Crystal record: Ba3CaTe4 (P4/mmm)

This crystal was modelled from Ba3CaSe4 (Pmm2) by replacing Se by Te.

VASP relaxed the cell in HSE06, with PBE PAW potentials (Ca_sv, Te_GW, Ba_sv_GW), a 520 eV cutoff, Gaussian smearing of 0.02 eV, 25% exact exchange screened at 0.2 1/Å, and energies, forces and stresses corrected to twice the k-points along each axis by r2SCAN's change. A copy was also relaxed with r2SCAN (VASP) and the machine-learned potential PET-OMat-S.

Computing times, on virtual CPUs of a shared Intel Xeon server
Method | k-points | One run
HSE06 (VASP) | 3×1×3 | not given
r2SCAN (VASP) | 5×2×5 | not given
MS2 (GPAW) | 5×2×5 | 3.9 min on 6 CPUs
TASK (GPAW) | 5×2×5 | 13 min on 4 CPUs
HSEsol (VASP) | 3×1×3 | not given
PET-OMat-S | n/a | under 1 s on 1 CPU
One run is the wall time to compute the 8-atom cell from scratch, at fixed geometry with those k-points, plus any analysis of its bands, orbitals and charges, which differs between methods. Semilocal runs correct the energies, forces and stresses of HSE06 (VASP) for a coarse k-mesh, and a single run's time leaves them out.

Spin-orbit coupling is left out of the properties listed below, though the crystal holds Te. The HSE06 k-mesh is coarse, which can put its gap about 0.1 eV off.

Band gap (eV): HSE06 gives 2.24, r2SCAN gives 1.90
Formation energy (eV/atom): HSE06 gives −1.953, r2SCAN gives −2.024, PET-OMat-S gives −1.716
Volume per atom (Å³): HSE06 gives 41.14, r2SCAN gives 41.49, PET-OMat-S gives 41.94
Bulk modulus (GPa): HSE06 gives 32, r2SCAN gives 32, PET-OMat-S gives 30
Harmonic-mean electron mass (m_e): r2SCAN gives 0.392
Harmonic-mean hole mass (m_e): r2SCAN gives 0.43

In HSE06 the gap is direct; the valence edge is mainly Te p; the conduction edge is mainly Ba d. LDA in the program GPAW disagrees on the band gap, giving 1.20 eV. TASK in the program GPAW disagrees on the band gap, giving 2.83 eV.

At 0 K, PBEsol in the program VASP finds no imaginary vibration at the zone centre.

The crystal is tetragonal, P4/mmm (No. 123), with a = 4.893 Å, c = 13.747 Å. Its sites are Ca 1b (0, 0, 1/2); Te 1c (1/2, 1/2, 0), 1d (1/2, 1/2, 1/2), 2g (0, 0, 0.2617); Ba 1a (0, 0, 0), 2h (1/2, 1/2, 0.2555).